Computed properties of RuAu (P4/nmm)

RuAu was modelled from NiAu (P4/nmm) by replacing Ni by Ru.

Method
Our DFT code relaxed the cell in PBEsol, with our DFT code's soft PAW datasets, plane waves to 420 eV, Gaussian smearing of 0.1 eV. A copy was also relaxed with the hybrid HSE06 (our DFT code), the machine-learned potential PET-OMat-S and r2SCAN (our DFT code).

Computing times, on virtual CPUs of a shared Intel Xeon server
Method | k-points | One run
PBEsol (our DFT code) | 13×13×6 | 62 s on 1 CPU
OFR2 (VASP) | 13×13×6 | not given
r2SCAN (our DFT code) | 13×13×6 | 47 s on 1 CPU
HISS (our DFT code) | 11×11×5 | 2 min on 4 CPUs
HSE06 (our DFT code) | 11×11×5 | 88 s on 4 CPUs
PET-OMat-S | n/a | under 1 s on 1 CPU
PBEsol+DMFT (w2dynamics) | 20×20×8 | not given
One run is the wall time to compute the 4-atom cell from scratch, at fixed geometry with those k-points, plus any analysis of its bands, orbitals and charges, which differs between methods. DMFT's k-points and times are for primitive cells, which can have fewer atoms, and one run covers its bands and all the iterations of its loop.

HSE06 tends to make a metal's bands too wide and its moments too large, so a GGA is often nearer to measurement. The density of states is a broadened average over interpolated bands, and can be 20% or more from the value at the Fermi level itself.

Structure
The crystal is tetragonal (P4/nmm). Its primitive cell in JSON:
{"lattice_angstrom": [[2.7613, 0.0, 0.0], [0.0, 2.7613, 0.0], [0.0, 0.0, 7.998]], "species": ["Ru", "Ru", "Au", "Au"], "fractional": [[0.5, 0.0, 0.1008], [0.0, 0.5, 0.8992], [0.5, 0.0, 0.638], [0.0, 0.5, 0.362]]}

Properties
Property | PBEsol | HSE06 | PET-OMat-S | r2SCAN
Formation energy (eV/atom) | 0.168 | 0.218 | 0.168 | 0.178
Volume per atom (Å³) | 15.25 | 15.46 | 15.93 | 15.61
Bulk modulus (GPa) | 222 | n/a | 179 | 199
Density of states at E_F (states/eV per atom) | 0.82 | 0.58 | n/a | 0.81
Shear modulus (GPa) | 79 | n/a | 59 | 68
Debye temperature from elasticity (K) | 298 | n/a | 258 | 277

It has no band gap in PBEsol, and the states at the Fermi level are mainly Ru d. It has none in HISS or HSE06 either. Dynamical mean-field theory (PBEsol+DMFT in w2dynamics; U = 4.7 eV and J = 0.62 eV on Ru d) describes the paramagnet at 600 K. Such results depend on U and J. The paramagnet is a Fermi liquid. It has a mass enhancement of 1.2 and no large unscreened d moment.

Experiment
A sample of this composition has been made, with a cell that fits P63/mmc (Zhang et al., 2019).

Stability
At 0 K, PBEsol finds no imaginary vibration at the zone centre. In PBEsol it is unstable against its elements.